Relaxed structures: B5P2AsSb2

In B5P2AsSb2, a fraction x of the Sb atoms was replaced by Bi. Every composition used one cell of 10 atoms with 2 of these sites, and the atoms and the lattice relaxed.

B5P2AsSb2 (P1), relaxed in HSE06 (our DFT code):
10
Lattice="0.0009 -4.8496 -0.0009 0.0163 -2.4238 5.3896 -5.4364 -2.4238 -0.0164" pbc="T T T"
B -0.087 -1.155 0.021
As -1.572 -4.607 0.547
B -3.316 -5.586 1.083
P -4.938 -4.61 1.599
B -0.918 -3.475 2.174
Sb -2.692 -7.024 2.668
B -4.525 -8.248 3.109
P -0.515 -4.631 3.764
B -1.992 -5.764 4.356
Sb -3.83 -4.6 4.852

B5P2AsSb2 (P1), relaxed in PBEsol (our DFT code):
10
Lattice="0.001 -4.8456 -0.001 0.0166 -2.4217 5.3833 -5.4317 -2.4217 -0.0166" pbc="T T T"
B -0.09 -1.159 0.021
As -1.568 -4.603 0.547
B -3.315 -5.575 1.082
P -4.935 -4.606 1.597
B -0.912 -3.475 2.173
Sb -2.688 -7.019 2.664
B -4.526 -8.24 3.102
P -0.514 -4.626 3.759
B -1.986 -5.758 4.352
Sb -3.828 -4.597 4.847

B5P2AsSb2 (P1), relaxed in r2SCAN (our DFT code):
10
Lattice="0.0011 -4.8671 -0.0011 0.0167 -2.4324 5.4084 -5.456 -2.4324 -0.0167" pbc="T T T"
B -0.087 -1.16 0.021
As -1.578 -4.623 0.549
B -3.329 -5.605 1.087
P -4.955 -4.626 1.605
B -0.921 -3.488 2.182
Sb -2.701 -7.048 2.677
B -4.544 -8.278 3.119
P -0.517 -4.649 3.777
B -1.997 -5.784 4.371
Sb -3.843 -4.616 4.869

B5P2AsSb2 (P1), relaxed in PBEsol+D3(BJ) (VASP):
10
Lattice="0.0009 -4.8137 -0.001 0.0171 -2.4057 5.3456 -5.397 -2.4058 -0.0172" pbc="T T T"
B -0.093 -1.158 0.021
As -1.555 -4.573 0.543
B -3.295 -5.531 1.074
P -4.906 -4.576 1.586
B -0.901 -3.454 2.16
Sb -2.67 -6.975 2.644
B -4.502 -8.186 3.076
P -0.51 -4.594 3.732
B -1.969 -5.718 4.323
Sb -3.805 -4.567 4.814

B5P2AsSb2 (P1), relaxed in HSE03 (our DFT code):
10
Lattice="0.0008 -4.8532 -0.001 0.0164 -2.4255 5.3934 -5.4406 -2.4257 -0.0166" pbc="T T T"
B -0.087 -1.157 0.021
As -1.573 -4.61 0.547
B -3.319 -5.59 1.084
P -4.942 -4.613 1.6
B -0.918 -3.478 2.176
Sb -2.694 -7.029 2.67
B -4.53 -8.254 3.111
P -0.516 -4.634 3.766
B -1.992 -5.768 4.359
Sb -3.833 -4.603 4.856

B5P2AsBiSb (P1), relaxed in PBEsol (our DFT code):
10
Lattice="0.0016 -4.8858 -0.0013 0.0238 -2.4415 5.4149 -5.4819 -2.4412 -0.0237" pbc="T T T"
B -0.09 -1.168 0.021
As -1.575 -4.637 0.543
B -3.357 -5.576 1.039
P -4.987 -4.648 1.59
B -0.869 -3.546 2.174
Bi -2.708 -7.081 2.676
B -4.612 -8.354 3.126
P -0.504 -4.667 3.787
B -1.986 -5.759 4.42
Sb -3.865 -4.631 4.879

B5P2AsBiSb (P1), relaxed in r2SCAN (our DFT code):
10
Lattice="0.0018 -4.9082 -0.0014 0.0242 -2.4526 5.4407 -5.5078 -2.4521 -0.0241" pbc="T T T"
B -0.087 -1.169 0.021
As -1.585 -4.657 0.545
B -3.373 -5.606 1.043
P -5.008 -4.669 1.598
B -0.877 -3.56 2.183
Bi -2.722 -7.112 2.69
B -4.631 -8.393 3.143
P -0.507 -4.692 3.805
B -1.996 -5.786 4.439
Sb -3.879 -4.65 4.9

B5P2AsBiSb (P1), relaxed in PBEsol+D3(BJ) (VASP):
10
Lattice="0.0015 -4.8544 -0.0014 0.0246 -2.4257 5.3767 -5.4476 -2.4255 -0.0246" pbc="T T T"
B -0.094 -1.166 0.021
As -1.562 -4.608 0.538
B -3.338 -5.53 1.029
P -4.958 -4.618 1.578
B -0.855 -3.527 2.159
Bi -2.69 -7.038 2.655
B -4.589 -8.302 3.1
P -0.499 -4.636 3.76
B -1.968 -5.717 4.392
Sb -3.842 -4.602 4.845

B5P2AsBiSb (P1), relaxed in HSE03 (our DFT code):
10
Lattice="0.0014 -4.8924 -0.0013 0.0234 -2.4447 5.4247 -5.4894 -2.4446 -0.0234" pbc="T T T"
B -0.087 -1.164 0.021
As -1.58 -4.642 0.543
B -3.361 -5.591 1.043
P -4.992 -4.654 1.594
B -0.877 -3.546 2.177
Bi -2.713 -7.09 2.682
B -4.612 -8.364 3.134
P -0.506 -4.675 3.794
B -1.992 -5.77 4.424
Sb -3.868 -4.636 4.886

B5P2AsBi2 (P1), relaxed in PBEsol (our DFT code):
10
Lattice="0.0009 -4.9265 -0.0013 0.0293 -2.4618 5.4509 -5.5329 -2.4623 -0.0296" pbc="T T T"
B -0.141 -1.22 0.031
As -1.581 -4.679 0.556
B -3.374 -5.575 1.089
P -5.041 -4.682 1.599
B -0.873 -3.574 2.189
Bi -2.724 -7.138 2.682
B -4.665 -8.38 3.095
P -0.513 -4.709 3.804
B -1.953 -5.854 4.435
Bi -3.897 -4.673 4.908

B5P2AsBi2 (P1), relaxed in r2SCAN (our DFT code):
10
Lattice="0.001 -4.9503 -0.0014 0.0298 -2.4736 5.4778 -5.5602 -2.474 -0.0301" pbc="T T T"
B -0.137 -1.222 0.032
As -1.592 -4.701 0.558
B -3.39 -5.606 1.095
P -5.063 -4.705 1.607
B -0.882 -3.589 2.198
Bi -2.739 -7.171 2.696
B -4.687 -8.422 3.113
P -0.516 -4.736 3.823
B -1.963 -5.884 4.454
Bi -3.913 -4.694 4.93

B5P2AsBi2 (P1), relaxed in PBEsol+D3(BJ) (VASP):
10
Lattice="0.0008 -4.8956 -0.0014 0.0303 -2.4463 5.4129 -5.499 -2.447 -0.0307" pbc="T T T"
B -0.147 -1.22 0.031
As -1.568 -4.65 0.553
B -3.354 -5.528 1.081
P -5.012 -4.653 1.586
B -0.859 -3.555 2.175
Bi -2.706 -7.096 2.66
B -4.643 -8.327 3.067
P -0.508 -4.678 3.777
B -1.933 -5.815 4.406
Bi -3.874 -4.645 4.875

B5P2AsBi2 (P1), relaxed in HSE03 (our DFT code):
10
Lattice="0.0007 -4.9324 -0.0013 0.0284 -2.4648 5.4609 -5.5386 -2.4654 -0.0288" pbc="T T T"
B -0.135 -1.214 0.031
As -1.586 -4.684 0.557
B -3.377 -5.593 1.091
P -5.043 -4.688 1.603
B -0.882 -3.574 2.192
Bi -2.729 -7.146 2.688
B -4.664 -8.391 3.107
P -0.515 -4.717 3.812
B -1.961 -5.863 4.439
Bi -3.899 -4.678 4.916
